Computed properties of UZn2P2O10 (C2/m)

UZn2P2O10 was derived from UCu2P2O10 (C2/m) by replacing Cu by Zn.

Method
The geometry is from PBEsol (420 eV cutoff) under symmetry constraints. Values from the hybrid HSE06 follow a separate relaxation.

Computing times, on virtual CPUs of a shared AMD EPYC server
Method | k-points | One run
PBEsol | 5×5×5 | 78 s on 1 CPU
r2SCAN | 5×5×5 | 72 s on 1 CPU
HSE06 | 3×3×3 | 2 min on 2 CPUs
HISS | 3×3×3 | 82 s on 4 CPUs
One run is the wall time to compute the 15-atom cell from scratch, at fixed geometry with those k-points, plus any analysis of its bands, orbitals and charges, which differs between methods. Semilocal runs correct the energies, forces and stresses of HSE06 and HISS for a coarse k-mesh, and a single run's time leaves them out.

The formation energy's elemental references include orthorhombic P. Spin-orbit coupling is strong in a 5f shell, and a method leaves it out unless its name or settings say otherwise. Spin-orbit coupling splits 5f bands by about 1 eV, so the gaps, masses and densities of states of a method without it are rough. PBEsol: Without a Hubbard U, the 5f levels lie too near the Fermi level, and PBEsol's volumes for magnetic 5f compounds are typically 4 to 5% below the measured ones. HSE06: A partly filled 5f shell can settle in one of several states, which need not be the lowest, nor the same in every cell. The HSE06 k-mesh is coarse, which can put its gap about 0.05 eV off.

Structure
{"space_group": "C2/m (No. 12)", "abc_angstrom": [13.959, 5.687, 5.145], "angles": [90, 110.35, 90], "sites": [["O", "4i", 0.7137, 0, 0.241], ["O", "8j", 0.0658, 0.2787, 0.3017], ["O", "4i", 0.8774, 0, 0.0767], ["O", "4i", 0.3146, 0, 0.2946], ["P", "4i", 0.3664, 0, 0.6127], ["Zn", "4e", 0.25, 0.25, 0], ["U", "2a", 0, 0, 0]]}

Stability
At 0 K, PBEsol finds no imaginary vibration at the zone centre.

Properties
Property | Method and value
Band gap (eV) | PBEsol gives 1.82, HSE06 gives 3.99
Formation energy (eV/atom) | PBEsol gives −2.324, HSE06 gives −2.458
Volume per atom (Å³) | PBEsol gives 12.77, HSE06 gives 13.00
Bulk modulus (GPa) | PBEsol gives 86

In PBEsol the gap is nearly direct; the valence edge is mainly O p; the conduction edge is mainly U f. The hybrid HISS in a DFT program disagrees on the band gap, giving 5.14 eV.